Relaxed structures from a DFT study of As on Se's site in CdSe (P63mc)

They can include metastable forms and reference structures, such as a clean host or a free molecule. Learned potentials proposed many of the starting structures, and made any amorphous part.

A periodic cell (AsCd48Se47, charge +3), relaxed in r2SCAN+rVV10:
96
Lattice="0 0 14.0861 12.9489 7.476 0 0 14.9521 0" pbc="T T T"
Cd 10.798 6.252 0.031
Cd 4.385 2.569 0.183
As 0.796 0.603 1.78
Se 2.044 13.53 2.386
Se 2.25 6.241 2.611
Se 6.505 6.371 2.609
Se 8.637 10.047 2.582
Se 4.278 10.148 2.594
Se 10.77 13.691 2.598
Se 6.513 13.787 2.62
Se 12.942 17.364 2.598
Se 8.654 17.485 2.576
Se 10.783 21.141 2.666
Se 4.47 2.624 2.789
Cd 8.553 4.981 3.497
Cd 2.22 8.762 3.465
Cd 6.418 8.87 3.464
Cd 10.749 16.204 3.471
Cd 12.886 19.792 3.542
Cd 4.441 5.128 3.616
Cd 8.617 12.499 3.562
Cd 4.402 12.605 3.569
Cd 6.596 16.231 3.582
Cd 2.265 1.595 3.693
Cd 0.035 5.581 3.728
Cd 10.315 8.485 3.729
Se 8.594 5.002 6.126
Se 2.154 8.756 6.096
Se 6.479 8.754 6.1
Se 10.78 16.227 6.107
Se 12.943 19.959 6.149
Se 0.008 5.009 6.245
Se 4.321 5.045 6.224
Se 10.8 8.768 6.244
Se 4.302 12.512 6.17
Se 8.635 12.479 6.167
Se 6.499 16.236 6.196
Se 2.173 1.305 6.277
Cd 10.751 6.211 6.977
Cd 4.318 9.976 6.972
Cd 6.489 13.743 7.008
Cd 10.757 13.772 7.026
Cd 12.941 17.447 6.982
Cd 0 2.528 7.15
Cd 4.396 2.569 7.078
Cd 2.18 6.316 7.064
Cd 6.492 6.291 7.059
Cd 8.579 10.004 7.056
Cd 2.135 13.7 7.053
Cd 8.661 17.481 7.05
Se 10.746 6.223 9.61
Se 4.296 9.982 9.608
Se 6.507 13.765 9.64
Se 12.929 17.411 9.619
Se 4.333 2.543 9.736
Se 2.203 6.299 9.687
Se 6.483 6.267 9.69
Se 8.569 10.021 9.679
Se 2.124 13.649 9.721
Se 10.748 13.748 9.654
Se 8.619 17.493 9.682
Se 12.862 10.039 9.873
Cd 2.146 1.241 10.048
Cd 4.398 12.46 10.426
Cd 0.002 5.211 10.529
Cd 10.611 8.649 10.522
Cd 6.422 8.756 10.544
Cd 10.76 16.234 10.533
Cd 12.84 19.876 10.465
Cd 8.613 5.011 10.586
Cd 4.337 5.054 10.574
Cd 2.153 8.793 10.556
Cd 8.621 12.5 10.562
Cd 6.502 16.217 10.561
Cd 0.002 2.52 12.986
Se 4.49 12.422 13.073
Se 12.825 19.868 13.107
Se 4.317 4.962 13.211
Se 8.658 5.003 13.217
Se 0.051 5.08 13.187
Se 6.468 8.69 13.182
Se 10.727 8.709 13.178
Se 2.157 8.782 13.191
Se 8.621 12.482 13.195
Se 10.752 16.171 13.17
Se 6.417 16.255 13.2
Cd 2.192 13.296 13.736
Se 2.099 16.096 13.835
Cd 2.236 6.306 14.044
Cd 4.348 9.967 14.039
Cd 8.573 9.999 14.015
Cd 10.778 13.694 14.032
Cd 8.619 17.451 14.022
Cd 6.482 6.203 14.059
Cd 6.515 13.795 14.073
Cd 12.891 17.399 14.052

A periodic cell (AsCd48Se47, atomic moments summing to 0.6 μB), relaxed in r2SCAN+rVV10:
96
Lattice="0 0 14.0861 12.9489 7.476 0 0 14.9521 0" pbc="T T T"
Cd 0.004 2.412 0.043
Cd 2.133 6.201 0.008
Cd 6.475 6.224 0.002
Cd 10.785 6.24 0.012
Cd 0 9.968 0.007
Cd 4.311 9.952 0.004
Cd 2.163 13.713 0.008
Cd 6.475 13.697 0.003
Cd 10.812 13.68 0.012
Cd 8.634 17.431 0.006
Se 6.482 6.233 2.648
Se 8.569 9.968 2.639
As 12.939 9.954 2.623
Se 4.393 17.46 2.633
Se 2.143 6.22 2.659
Se 10.787 6.27 2.657
Se 0.003 9.982 2.654
Se 4.287 9.989 2.651
Se 6.478 13.707 2.65
Se 10.839 13.656 2.665
Se 2.148 13.784 2.657
Se 8.67 17.432 2.652
Cd 2.198 1.367 3.513
Cd 4.321 4.994 3.516
Cd 2.148 8.718 3.534
Cd 6.434 8.72 3.532
Cd 10.788 8.815 3.489
Cd 0.001 12.49 3.505
Cd 4.3 12.488 3.522
Cd 8.639 12.454 3.513
Cd 6.521 16.189 3.542
Cd 10.819 16.169 3.529
Cd 8.647 19.939 3.514
Cd 0.04 4.921 3.621
Se 0.002 4.996 6.242
Se 4.321 4.985 6.163
Se 2.157 8.719 6.179
Se 6.468 8.721 6.175
Se 10.773 8.714 6.157
Se 0.003 12.452 6.154
Se 4.319 12.458 6.165
Se 8.631 12.461 6.162
Se 2.166 16.199 6.163
Se 6.48 16.196 6.182
Se 10.795 16.193 6.174
Se 8.632 19.928 6.161
Cd 4.319 2.497 7.047
Cd 6.48 6.227 7.046
Cd 12.937 9.947 7.03
Cd 8.633 9.969 7.042
Cd 2.155 13.699 7.033
Cd 10.793 21.177 7.027
Cd 2.181 6.233 7.073
Cd 0.001 9.969 7.056
Cd 4.315 9.968 7.053
Cd 6.476 13.701 7.052
Cd 10.769 13.71 7.071
Cd 8.639 17.446 7.053
Se 2.159 6.225 9.714
Se 6.477 6.223 9.692
Se 0.001 9.966 9.701
Se 4.311 9.964 9.698
Se 8.62 9.973 9.685
Se 12.947 9.955 9.675
Se 2.159 13.689 9.677
Se 6.474 13.7 9.697
Se 10.79 13.702 9.713
Se 4.329 17.447 9.688
Se 8.64 17.44 9.698
Se 10.793 21.162 9.673
Cd 10.781 8.708 10.526
Cd 2.165 16.187 10.528
Cd 0 4.962 10.571
Cd 4.321 4.981 10.582
Cd 2.156 8.718 10.582
Cd 6.472 8.715 10.566
Cd 0.001 12.46 10.58
Cd 4.316 12.456 10.577
Cd 8.631 12.456 10.585
Cd 6.48 16.193 10.57
Cd 10.794 16.196 10.584
Cd 8.636 19.934 10.575
Se 4.311 4.98 13.225
Se 2.149 8.7 13.228
Se 6.468 8.715 13.211
Se 10.778 8.706 13.165
Se 4.313 12.447 13.223
Se 12.946 12.401 13.217
Se -0.001 12.461 13.226
Se 8.637 12.453 13.229
Se 2.172 16.18 13.163
Se 6.478 16.189 13.213
Se 10.796 16.177 13.232
Se 8.634 19.923 13.22
Cd 8.641 9.95 14.08
Cd 4.307 17.43 14.072

A periodic cell (AsCd48Se47, charge +2, atomic moments summing to 0.5 μB), relaxed in r2SCAN+rVV10:
96
Lattice="0 0 14.0861 12.9489 7.476 0 0 14.9521 0" pbc="T T T"
Cd 6.468 6.243 0.009
Cd 2.139 13.743 0.045
As 0.756 3.111 2.432
Se 1.938 5.215 2.437
Se 4.342 10.009 2.609
Se 8.607 9.966 2.601
Se 6.452 13.656 2.628
Se 10.623 13.78 2.579
Se 4.54 17.283 2.596
Se 12.916 17.444 2.609
Se 8.644 17.472 2.627
Se 10.772 21.121 2.606
Se 6.402 6.266 2.657
Se 2.08 13.794 2.687
Cd 4.441 4.759 3.53
Cd 8.555 4.978 3.513
Cd 4.254 12.53 3.502
Cd 6.445 8.749 3.577
Cd 8.553 12.422 3.565
Cd 6.63 16.089 3.592
Cd 10.755 16.249 3.552
Cd 2.341 16.266 3.62
Cd 12.929 19.933 3.562
Cd 10.351 8.446 3.706
Cd 2.168 9.219 3.707
Cd 12.544 12.765 3.882
Se 4.352 4.933 6.14
Se 4.303 12.421 6.144
Se 8.648 19.941 6.149
Se 2.169 8.69 6.213
Se 6.489 8.709 6.199
Se 10.822 8.699 6.214
Se 8.613 12.414 6.183
Se 2.235 16.144 6.219
Se 6.525 16.159 6.21
Se 10.818 16.197 6.172
Se 12.946 19.9 6.191
Se 12.903 12.458 6.373
Cd 2.237 6.18 7.036
Cd 6.49 6.208 7.048
Cd 8.664 17.457 7.048
Cd 0.081 2.409 7.053
Cd 8.641 9.944 7.108
Cd 0.003 9.951 7.113
Cd 4.34 9.962 7.091
Cd 2.166 13.637 7.079
Cd 6.445 13.662 7.06
Cd 10.664 13.754 7.122
Cd 4.381 17.418 7.094
Cd 10.798 21.136 7.103
Se 0.016 2.458 9.679
Se 2.203 6.228 9.666
Se 6.471 6.221 9.681
Se 10.789 6.232 9.731
Se 8.649 9.942 9.732
Se 0.027 9.952 9.736
Se 4.31 9.967 9.722
Se 2.146 13.705 9.712
Se 6.455 13.671 9.692
Se 10.716 13.747 9.727
Se 4.338 17.429 9.723
Se 8.647 17.465 9.682
Cd 12.926 12.477 10.341
Cd 6.513 16.168 10.522
Cd 4.34 4.968 10.582
Cd 8.619 4.987 10.576
Cd 2.178 8.693 10.607
Cd 6.47 8.704 10.552
Cd 10.815 8.723 10.611
Cd 8.599 12.432 10.594
Cd 4.294 12.463 10.587
Cd 2.18 16.193 10.586
Cd 10.787 16.238 10.597
Cd 12.947 19.927 10.578
Se 12.85 12.546 12.986
Se 2.139 1.282 13.248
Se 4.338 4.954 13.231
Se 8.618 5.008 13.218
Se 6.474 8.715 13.201
Se 8.604 12.438 13.232
Se 0.021 12.464 13.224
Se 4.276 12.486 13.234
Se 6.517 16.171 13.166
Se 10.786 16.247 13.233
Se 2.185 8.665 13.272
Se 10.856 8.739 13.262
Cd 2.094 6.127 13.894
Cd 8.645 9.933 14.017
Cd 0.03 9.968 14.029
Cd 4.335 9.988 14.033
Cd 12.948 10.146 13.988
Cd 10.752 13.738 13.995
Cd 4.368 17.393 14.045
Cd 10.798 21.171 14.033
Cd 6.456 13.704 14.069
Cd 8.611 17.468 14.072

A periodic cell (AsCd24Se23, charge +1), relaxed in r2SCAN+rVV10:
48
Lattice="8.6326 0 -7.0431 -4.3163 7.476 -7.0431 4.3163 7.476 7.0431" pbc="T T T"
As 4.862 9.687 -10.41
Cd 2.441 8.663 -10.325
Se 6.024 8.939 -8.252
Se 4.215 4.962 -7.958
Se 2.012 8.693 -7.732
Cd 8.373 10.013 -7.269
Cd 6.286 6.339 -7.18
Cd 2.083 6.19 -6.977
Cd 4.267 2.53 -6.919
Cd 4.055 10.088 -6.815
Se 8.585 9.938 -4.591
Se -2.094 5.976 -4.477
Se 6.692 6.158 -4.52
Se 2.294 6.181 -4.357
Cd -1.742 8.524 -4.365
Se 0.306 10.065 -4.427
Se 6.498 13.748 -4.355
Se 4.58 2.437 -4.3
Se 4.463 9.918 -4.256
Cd 0.139 4.923 -3.583
Cd 4.525 4.982 -3.584
Cd 8.589 12.378 -3.568
Cd 6.617 8.586 -3.463
Cd 4.378 12.44 -3.5
Cd 2.38 1.251 -3.442
Cd 2.318 8.651 -3.441
Cd 8.771 4.837 -3.32
Se 10.617 8.717 -0.994
Se -0.114 5.108 -0.927
Se 4.293 5.117 -0.934
Se 4.278 12.423 -0.86
Se -0.148 12.532 -0.908
Cd -0.123 2.525 -0.766
Se 2.004 8.759 -0.826
Se 6.428 8.8 -0.831
Se 2.139 1.264 -0.742
Se 8.495 5.088 -0.696
Cd 2.085 13.602 -0.074
Cd 4.284 2.685 -0.015
Cd 2.097 6.24 -0.031
Cd 10.693 6.293 0.071
Cd 6.365 6.364 0.135
Cd 4.214 9.951 0.056
Se 2.121 6.188 2.599
Se 4.423 9.857 2.732
Se 6.519 6.244 2.758
Cd 2.097 8.702 3.357
Cd 4.291 5.059 3.511

A periodic cell (AsCd24Se23, charge +1), relaxed in r2SCAN+rVV10:
48
Lattice="8.6326 0 -7.0431 -4.3163 7.476 -7.0431 4.3163 7.476 7.0431" pbc="T T T"
Cd 2.427 8.603 -10.849
Cd 4.343 4.938 -10.508
Se 2 8.789 -8.123
Se 4.234 5.03 -7.88
Se 6.376 8.832 -7.771
Cd 7.952 2.828 -7.276
Cd 2.085 6.357 -7.095
Cd 4.104 10.005 -7.051
Cd 6.374 13.548 -7.095
Cd 6.343 6.341 -6.974
Cd 8.602 10.027 -7.027
Cd -0.056 9.981 -6.859
Cd -2.315 6.352 -6.776
As 9.033 2.262 -4.693
Se 4.492 2.451 -4.451
Se 6.496 13.566 -4.455
Se 6.598 6.156 -4.358
Se 2.279 6.261 -4.445
Se 4.401 9.98 -4.413
Se 8.65 9.956 -4.388
Se -2.074 6.141 -4.188
Se 0.164 9.919 -4.247
Cd 8.855 4.805 -3.86
Cd 4.391 4.944 -3.582
Cd 0.19 5.024 -3.488
Cd 6.522 8.668 -3.513
Cd 0.123 12.436 -3.49
Cd 2.344 8.698 -3.435
Cd 4.357 12.432 -3.421
Cd -1.964 8.637 -3.301
Se 8.598 4.906 -1.147
Se 4.257 4.887 -0.941
Se -0.061 5.228 -0.861
Se 10.512 8.596 -0.941
Se 0.022 12.523 -0.86
Se 2.122 8.745 -0.814
Se 6.293 8.724 -0.846
Se 4.155 12.636 -0.799
Cd 6.466 6.135 -0.197
Cd 8.458 10.004 -0.053
Cd 2.235 6.246 0.015
Cd 4.189 10.121 0.043
Se 1.628 1.583 0.21
Se 6.569 6.108 2.495
Se 2.338 6.241 2.629
Se 4.359 9.995 2.721
Cd 6.565 8.661 2.788
Cd 2.16 8.707 3.476

A periodic cell (AsCd24Se23, charge +2, atomic moments summing to 0.6 μB), relaxed in r2SCAN+rVV10:
48
Lattice="8.6326 0 -7.0431 -4.3163 7.476 -7.0431 4.3163 7.476 7.0431" pbc="T T T"
Cd 2.264 8.665 -10.335
As 4.917 9.652 -10.243
Se 6.082 8.944 -8.192
Se 4.239 4.973 -7.953
Se 2.128 8.771 -7.743
Cd 6.333 6.284 -7.165
Cd 8.471 10.046 -7.191
Cd 2.129 6.235 -7.002
Cd 4.275 2.534 -6.934
Cd 4.162 10.16 -6.751
Se -2.101 5.869 -4.554
Se 6.653 6.153 -4.507
Cd -1.865 8.407 -4.488
Se 8.559 9.903 -4.547
Se 0.169 10.004 -4.471
Se 2.264 6.226 -4.383
Se 6.565 13.777 -4.381
Se 4.505 2.477 -4.299
Se 4.412 9.936 -4.198
Cd 0.152 4.905 -3.607
Cd 4.463 5.027 -3.569
Cd 8.611 12.347 -3.546
Cd 4.421 12.475 -3.502
Cd 2.32 1.225 -3.444
Cd 6.564 8.58 -3.444
Cd 2.224 8.685 -3.443
Cd 8.688 4.889 -3.277
Se -0.08 5.114 -0.958
Se 10.648 8.748 -0.982
Se -0.149 12.514 -0.96
Se 4.293 5.137 -0.926
Se 4.341 12.447 -0.873
Cd -0.085 2.539 -0.769
Se 2.035 8.766 -0.822
Se 6.443 8.805 -0.822
Se 2.16 1.247 -0.72
Se 8.521 5.124 -0.671
Cd 2.099 13.552 -0.159
Cd 4.316 2.692 -0.078
Cd 2.097 6.256 -0.02
Cd 10.743 6.326 0.038
Cd 4.241 9.973 0.048
Cd 6.362 6.379 0.141
Se 2.087 6.124 2.612
Se 4.391 9.833 2.724
Se 6.53 6.217 2.758
Cd 2.081 8.658 3.377
Cd 4.297 5.017 3.46

A periodic cell (AsCd24Se23, charge +4, net moment 1 μB), relaxed in HSE06:
48
Lattice="8.6326 0 -7.0431 -4.3163 7.476 -7.0431 4.3163 7.476 7.0431" pbc="T T T"
As 5.228 8.142 -12.322
Cd 1.615 8.541 -10.365
Se 4.276 4.996 -7.88
Se 2.064 8.751 -7.868
Se 6.374 8.672 -7.835
Cd 4.239 9.991 -7.055
Cd 6.406 6.163 -6.988
Cd 2.177 6.284 -6.982
Cd 8.533 9.912 -6.954
Cd -0.012 10.016 -6.927
Se -2.277 6.169 -4.617
Se 4.315 2.66 -4.464
Se 6.412 6.306 -4.373
Se 2.258 6.43 -4.376
Se 4.344 10.047 -4.431
Se 6.571 13.804 -4.412
Se 8.527 9.974 -4.344
Se 0.177 10.115 -4.339
Cd 10.64 8.671 -3.599
Cd 4.435 12.49 -3.576
Cd 0.191 5.226 -3.526
Cd 4.304 5.084 -3.412
Cd 6.378 8.772 -3.395
Cd 2.294 8.866 -3.357
Cd 8.56 12.393 -3.413
Cd 8.593 5.557 -3.294
Cd -1.702 8.887 -3.218
Cd -0.088 2.563 -1.129
Se -0.035 5.111 -0.93
Se 10.699 8.684 -0.944
Se -0.138 12.369 -0.865
Se 4.483 12.38 -0.922
Se 4.271 4.959 -0.814
Se 8.595 5.009 -0.798
Se 2.116 8.782 -0.757
Se 6.418 8.668 -0.742
Cd 2.189 13.274 -0.376
Se 2.004 1.114 -0.309
Cd 8.598 9.98 -0.087
Cd 2.159 6.269 -0.041
Cd 10.761 6.256 0.015
Cd 6.412 6.168 0.117
Cd 4.287 9.956 0.091
Se 2.151 6.207 2.594
Se 6.513 6.282 2.776
Cd 6.434 8.838 2.839
Se 4.197 10.135 2.834
Cd 4.296 5.115 3.582

A periodic cell (AsCd24Se23, charge +3), relaxed in HSE06:
48
Lattice="8.6326 0 -7.0431 -4.3163 7.476 -7.0431 4.3163 7.476 7.0431" pbc="T T T"
As 5.124 8.084 -12.329
Cd 1.645 8.516 -10.319
Se 4.273 5.023 -7.887
Se 6.436 8.71 -7.942
Se 2.094 8.785 -7.828
Cd 4.327 9.966 -7.055
Cd 6.412 6.229 -7.031
Cd 2.168 6.304 -6.967
Cd 8.554 9.932 -6.988
Cd -0.006 10.03 -6.841
Se -2.32 6.053 -4.655
Se 4.354 2.642 -4.451
Se 6.411 6.291 -4.39
Se 8.521 9.948 -4.365
Se 4.346 10.022 -4.424
Se 6.496 13.754 -4.37
Se 2.228 6.394 -4.349
Se 0.177 10.117 -4.268
Cd 10.679 8.71 -3.62
Cd 0.035 5.374 -3.494
Cd 4.37 12.457 -3.534
Cd 4.299 5.074 -3.409
Cd 2.285 8.839 -3.362
Cd 6.383 8.752 -3.393
Cd -2.015 9.078 -3.432
Cd 8.546 12.378 -3.439
Cd 8.601 5.579 -3.287
Cd -0.014 2.532 -1.108
Se 10.718 8.71 -0.96
Se -0.028 5.094 -0.892
Se -0.15 12.396 -0.874
Se 4.467 12.391 -0.893
Se 4.295 4.963 -0.806
Se 8.626 5.012 -0.791
Se 6.441 8.683 -0.738
Se 2.154 8.789 -0.746
Se 2.069 1.141 -0.272
Cd 2.167 13.308 -0.324
Cd 2.17 6.268 -0.05
Cd 8.623 10.007 -0.083
Cd 6.438 6.173 0.109
Cd 10.787 6.304 0.057
Cd 4.312 9.97 0.131
Se 2.158 6.232 2.591
Se 6.502 6.306 2.766
Cd 6.449 8.864 2.91
Se 4.228 10.186 2.865
Cd 4.301 5.118 3.575

A periodic cell (AsCd24Se23, charge +2, net moment 1 μB), relaxed in HSE06:
48
Lattice="8.6326 0 -7.0431 -4.3163 7.476 -7.0431 4.3163 7.476 7.0431" pbc="T T T"
Cd 4.303 5.032 -10.554
Cd 1.736 8.482 -10.407
Se 4.289 4.967 -7.933
Se 2.209 8.723 -7.907
Se 6.5 8.735 -7.844
Cd 2.149 6.214 -7.061
Cd 6.434 6.218 -7.095
Cd -2.19 6.276 -7.077
Cd 6.5 13.682 -7.094
Cd 0.036 9.934 -7.013
Cd 4.357 9.942 -6.973
As 9.435 3.086 -4.624
Se 4.291 2.525 -4.415
Se 2.187 6.22 -4.432
Se 6.337 6.312 -4.442
Se -2.252 6.352 -4.439
Se 0.208 9.83 -4.394
Se 8.621 9.999 -4.384
Se 6.448 13.68 -4.447
Se 4.33 10 -4.349
Cd -0.057 5.093 -3.741
Cd 2.132 1.31 -3.46
Cd 4.27 4.981 -3.459
Cd 6.471 8.781 -3.469
Cd 0.09 12.25 -3.466
Cd 4.249 12.488 -3.521
Cd 2.304 8.622 -3.4
Cd -1.96 8.753 -3.393
Cd 10.833 9.307 -3.301
Cd 8.235 5.218 -3.183
Se -0.13 5.029 -1.101
Se 6.478 8.709 -0.851
Se -0.001 12.428 -0.866
Se 4.282 12.492 -0.879
Se 2.157 1.304 -0.841
Se 4.317 4.946 -0.836
Se 2.181 8.627 -0.768
Se 10.829 8.742 -0.791
Se 8.556 5.008 -0.682
Cd 2.047 6.083 -0.178
Cd 0.006 2.643 -0.077
Cd 4.319 9.988 -0.072
Cd 0.051 9.946 0.014
Cd 8.614 9.971 -0.016
Cd 6.362 6.279 0.13
Se 1.938 5.175 2.419
Se 4.356 10.021 2.58
Se 6.375 6.285 2.742

A periodic cell (AsCd24Se23, charge +1), relaxed in HSE06:
48
Lattice="8.6326 0 -7.0431 -4.3163 7.476 -7.0431 4.3163 7.476 7.0431" pbc="T T T"
Cd 4.312 5.05 -10.584
Cd 1.957 8.656 -10.458
Se 4.312 4.965 -7.954
Se 2.25 8.736 -7.907
Se 6.5 8.713 -7.905
Cd 2.164 6.215 -7.096
Cd 6.473 6.21 -7.081
Cd 6.505 13.665 -7.123
Cd 0.05 9.923 -7.01
Cd 4.402 9.949 -6.948
As 9.208 3.083 -4.489
Se 2.155 6.242 -4.459
Se -2.229 6.352 -4.46
Se 4.345 2.547 -4.437
Se 6.321 6.356 -4.427
Se 0.234 9.822 -4.396
Se 8.653 10.012 -4.41
Se 6.474 13.766 -4.449
Se 4.351 10.029 -4.313
Cd -0.062 5.089 -3.71
Cd 4.256 12.551 -3.556
Cd 2.191 1.32 -3.485
Cd 4.242 5.017 -3.496
Cd -2.032 8.829 -3.514
Cd 6.512 8.803 -3.461
Cd -0.044 12.265 -3.548
Cd 2.327 8.628 -3.371
Cd 10.858 9.249 -3.333
Cd 7.96 4.895 -3.109
Se -0.104 4.988 -1.079
Se 2.186 1.292 -0.877
Se 4.316 4.937 -0.863
Se 0.003 12.401 -0.903
Se 4.29 12.494 -0.903
Se 6.49 8.722 -0.839
Se 10.879 8.732 -0.815
Se 2.198 8.562 -0.741
Se 8.526 5.017 -0.612
Cd 4.31 9.993 -0.083
Cd 2.118 13.747 -0.059
Cd 0.066 2.616 0.037
Cd 2.053 6.004 -0.024
Cd 0.048 9.91 -0.03
Cd 8.662 9.961 -0.044
Cd 6.331 6.289 0.152
Se 1.815 5.247 2.532
Se 4.387 10.023 2.572
Se 6.331 6.288 2.761

A periodic cell (AsCd24Se23, net moment 1 μB), relaxed in HSE06:
48
Lattice="8.6326 0 -7.0431 -4.3163 7.476 -7.0431 4.3163 7.476 7.0431" pbc="T T T"
Cd 4.365 5.006 -10.561
Se 4.333 4.983 -7.916
Se 2.183 8.732 -7.935
Se 6.501 8.696 -7.899
Cd 2.174 6.226 -7.058
Cd 8.568 2.409 -6.999
Cd -2.143 6.229 -7.038
Cd 6.507 6.207 -7.032
Cd 0.001 9.961 -7.049
Cd 4.353 9.959 -7.04
Cd 6.49 13.7 -7.044
Se 4.306 2.518 -4.419
As 8.713 2.51 -4.403
Se -2.107 6.224 -4.395
Se 2.164 6.235 -4.409
Se 6.485 6.259 -4.389
Se 0.033 9.963 -4.402
Se 4.329 9.985 -4.392
Se 8.648 9.993 -4.401
Se 6.519 13.749 -4.393
Cd 2.163 1.236 -3.511
Cd 6.442 1.29 -3.535
Cd 8.586 4.939 -3.457
Cd 0.024 4.958 -3.514
Cd 4.332 5.014 -3.533
Cd -2.153 8.733 -3.518
Cd 2.182 8.718 -3.506
Cd 6.494 8.745 -3.525
Cd 0.008 12.453 -3.524
Cd 4.339 12.478 -3.53
Se 2.156 1.243 -0.875
Se 0.005 4.921 -0.869
Se 4.312 4.976 -0.884
Se 2.16 8.697 -0.863
Se 6.471 8.714 -0.881
Se 10.758 8.688 -0.933
Se 0.015 12.457 -0.877
Se 4.329 12.458 -0.886
Se 8.631 4.989 -0.818
Cd 2.141 6.194 0.003
Cd 6.457 6.228 0.003
Cd 0.007 9.966 0
Cd 4.317 9.963 -0.016
Cd 8.632 9.957 -0.028
Se 6.485 6.231 2.648
Se 4.334 9.95 2.629
Se 2.134 6.178 2.65
Cd 2.161 8.697 3.47

A periodic cell (AsCd24Se23, charge -1), relaxed in HSE06:
48
Lattice="8.6326 0 -7.0431 -4.3163 7.476 -7.0431 4.3163 7.476 7.0431" pbc="T T T"
Cd 4.323 5.007 -10.569
Cd 6.401 8.758 -10.571
Se 4.323 4.981 -7.916
Se 2.127 8.712 -7.918
Se 6.48 8.703 -7.898
Cd 4.296 9.953 -7.071
Cd -2.167 6.245 -7.042
Cd 2.158 6.23 -7.045
Cd 6.49 6.218 -7.013
Cd -0.022 9.948 -7.017
Cd 8.623 9.968 -7.042
Cd 6.467 13.714 -7.016
Cd 8.628 2.499 -6.947
Se 4.309 2.477 -4.399
As 8.649 2.492 -4.395
Se -2.142 6.232 -4.4
Se 2.179 6.226 -4.398
Se 6.495 6.232 -4.37
Se 0.009 9.949 -4.375
Se 4.319 9.961 -4.408
Se 8.636 9.984 -4.395
Se 6.459 13.703 -4.373
Cd 6.562 1.298 -3.557
Cd 8.653 4.892 -3.527
Cd 0.008 4.992 -3.537
Cd 4.338 4.968 -3.527
Cd 2.17 8.722 -3.522
Cd 6.477 8.725 -3.529
Cd 4.311 12.449 -3.525
Se 2.142 1.247 -0.898
Se -0.004 4.978 -0.906
Se 4.308 4.97 -0.871
Se 8.634 4.99 -0.856
Se 2.153 8.712 -0.872
Se 6.471 8.717 -0.877
Se 10.796 8.717 -0.893
Se -0.007 12.463 -0.877
Se 4.309 12.455 -0.875
Cd 2.14 6.212 0.011
Cd 6.47 6.218 0.002
Cd 4.311 9.962 -0.001
Cd 8.644 9.956 0.002
Se 2.154 6.249 2.649
Se 6.464 6.221 2.649
Se 4.319 9.971 2.638
Cd 4.297 4.973 3.51
Cd 2.16 8.729 3.519
Cd 6.477 8.719 3.515

A periodic cell (AsCd24Se23, net moment 1 μB), relaxed in HSE06:
48
Lattice="8.6326 0 -7.0431 -4.3163 7.476 -7.0431 4.3163 7.476 7.0431" pbc="T T T"
Cd 4.36 4.992 -10.559
Cd 2.118 8.719 -10.513
Cd 6.414 8.679 -10.533
Se 4.324 4.982 -7.915
Se 2.164 8.733 -7.887
Se 6.49 8.693 -7.882
Cd -2.157 6.24 -7.056
Cd 8.58 2.451 -7.002
Cd 2.167 6.218 -7.042
Cd 6.494 6.203 -7.018
Cd -0.026 9.963 -7.026
Cd 4.349 9.971 -7.034
Se 4.339 2.511 -4.414
As 8.685 2.511 -4.415
Se -2.118 6.201 -4.411
Se 2.166 6.235 -4.398
Se 6.466 6.265 -4.378
Se -0.036 9.952 -4.381
Se 4.303 9.989 -4.386
Se 8.635 9.983 -4.4
Se 6.515 13.735 -4.399
Cd 2.172 1.246 -3.525
Cd 8.568 4.938 -3.478
Cd 0.023 4.96 -3.523
Cd 4.327 5.005 -3.512
Cd 2.142 8.727 -3.515
Cd 6.472 8.751 -3.521
Cd 4.333 12.48 -3.529
Se 2.146 1.251 -0.891
Se -0.006 4.949 -0.886
Se 4.305 4.976 -0.867
Se 2.156 8.705 -0.869
Se 6.468 8.719 -0.876
Se 10.769 8.704 -0.93
Se 0.003 12.458 -0.881
Se 4.321 12.466 -0.885
Se 8.626 4.994 -0.83
Cd 2.131 6.206 0.002
Cd 6.455 6.229 0.007
Cd 10.799 6.236 -0.012
Cd 0.004 9.968 -0.001
Cd 4.312 9.97 -0.017
Cd 8.636 9.956 -0.029
Se 2.121 6.183 2.649
Se 4.33 9.947 2.626
Se 6.475 6.231 2.653
Cd 4.309 4.978 3.514
Cd 2.155 8.697 3.472

A periodic cell (AsCd24Se23, charge +5), relaxed in HSE06:
48
Lattice="8.6326 0 -7.0431 -4.3163 7.476 -7.0431 4.3163 7.476 7.0431" pbc="T T T"
Cd 4.282 5.17 -10.474
Se 6.433 8.764 -8.197
Se 4.239 5.045 -7.884
Se 2.11 8.692 -7.927
Cd 4.264 9.994 -7.228
Cd 2.066 6.204 -7.037
Cd 6.248 6.427 -6.994
Cd 8.354 10.048 -6.917
As -2.425 8.882 -4.638
Se 4.388 10.123 -4.576
Se 4.177 2.611 -4.463
Se 6.483 13.797 -4.452
Se 2.072 6.348 -4.377
Se 6.3 6.408 -4.397
Se -2.108 6.484 -4.386
Se -0.195 9.802 -4.368
Se 8.583 10.151 -4.342
Cd 0.134 4.824 -3.567
Cd 10.568 8.646 -3.589
Cd 4.336 12.551 -3.568
Cd 4.229 5.067 -3.5
Cd 2.589 8.764 -3.464
Cd 6.449 8.895 -3.461
Cd 5.907 1.08 -3.39
Cd 8.465 5.538 -3.386
Cd -0.147 7.678 -2.431
Se 10.593 8.719 -0.951
Se 4.263 5.001 -0.891
Se 8.568 5.027 -0.887
Se -0.126 5.204 -0.919
Se 1.935 8.733 -0.902
Se -0.104 12.473 -0.85
Se 4.253 12.482 -0.928
Se 6.328 8.714 -0.825
Cd -0.25 2.614 -0.699
Cd 4.201 10.024 -0.058
Cd 8.488 10.028 -0.093
Cd 2.084 13.57 -0.076
Se 1.983 1.367 -0.038
Cd 4.427 2.591 -0.034
Cd 2.175 6.228 -0.002
Cd 6.408 6.206 0.023
Cd 10.722 6.266 -0.026
Se 2.079 6.17 2.596
Se 4.117 9.928 2.619
Se 6.356 6.109 2.671
Cd 6.36 8.663 2.807
Cd 4.157 4.949 3.6
